Relaxed structures: V5Cr4

Films of V5Cr4 with (110) faces were cut to different thicknesses. Each has the bulk's composition, and bare surfaces. The in-plane lattice was held at the bulk's, and all atoms relaxed.

The (110) surface of V5Cr4 (I4/mmm), 6.1 Å film, relaxed in r2SCAN:
9
Lattice="6.3503 0.0016 0 -0.6598 2.8171 0 0 0 17.1349" pbc="T T F"
Cr 0 0 6.597
V 4.089 0.958 6.565
V 1.602 1.861 6.565
Cr 2.043 0.479 8.567
V -0.33 1.409 8.567
Cr 3.648 2.34 8.567
Cr 0 0 10.538
V 4.089 0.958 10.57
V 1.602 1.861 10.57

The (110) surface of V5Cr4 (I4/mmm), 6.1 Å film, relaxed in PBEsol:
9
Lattice="6.3045 0 0 -0.6558 2.7997 0 0 0 17.1349" pbc="T T F"
Cr 0 0 6.618
V 4.046 0.948 6.571
V 1.602 1.852 6.571
Cr 2.029 0.475 8.567
V -0.328 1.4 8.567
Cr 3.619 2.324 8.567
Cr 0 0 10.517
V 4.046 0.948 10.564
V 1.602 1.852 10.564

The (110) surface of V5Cr4 (I4/mmm), 18.4 Å film, relaxed in r2SCAN:
27
Lattice="6.3503 0.0016 0 -0.6598 2.8171 0 0 0 29.4116" pbc="T T F"
V 4.113 0.963 6.545
V 1.578 1.855 6.545
Cr 0 0 6.561
Cr 2.035 0.477 8.501
Cr 3.655 2.342 8.501
V -0.33 1.409 8.554
V 4.054 0.949 10.541
V 1.637 1.869 10.541
Cr 0 0 10.617
Cr -0.33 1.409 12.617
V 1.96 0.459 12.693
V 3.73 2.36 12.693
V 0 0 14.706
Cr 3.985 0.933 14.706
Cr 1.705 1.885 14.706
V 1.96 0.459 16.719
V 3.73 2.36 16.719
Cr -0.33 1.409 16.795
Cr 0 0 18.795
V 4.054 0.949 18.87
V 1.637 1.869 18.87
Cr 2.035 0.477 20.911
V -0.33 1.409 20.858
Cr 3.655 2.342 20.911
Cr 0 0 22.85
V 4.113 0.963 22.866
V 1.578 1.855 22.866

The (110) surface of V5Cr4 (I4/mmm), 18.4 Å film, relaxed in PBEsol:
27
Lattice="6.3045 0 0 -0.6558 2.7997 0 0 0 29.4116" pbc="T T F"
Cr 0 0 6.63
V 4.065 0.952 6.59
V 1.583 1.848 6.59
Cr 2.018 0.473 8.545
Cr 3.63 2.327 8.545
V -0.328 1.4 8.592
Cr 0 0 10.638
V 4.017 0.941 10.577
V 1.632 1.859 10.577
Cr -0.328 1.4 12.637
V 1.953 0.458 12.699
V 3.695 2.342 12.699
V 0 0 14.706
Cr 3.962 0.928 14.706
Cr 1.686 1.872 14.706
V 1.953 0.458 16.713
V 3.695 2.342 16.713
Cr -0.328 1.4 16.775
Cr 0 0 18.773
V 4.017 0.941 18.835
V 1.632 1.859 18.835
V -0.328 1.4 20.819
Cr 2.018 0.473 20.867
Cr 3.63 2.327 20.867
Cr 0 0 22.781
V 4.065 0.952 22.822
V 1.583 1.848 22.822
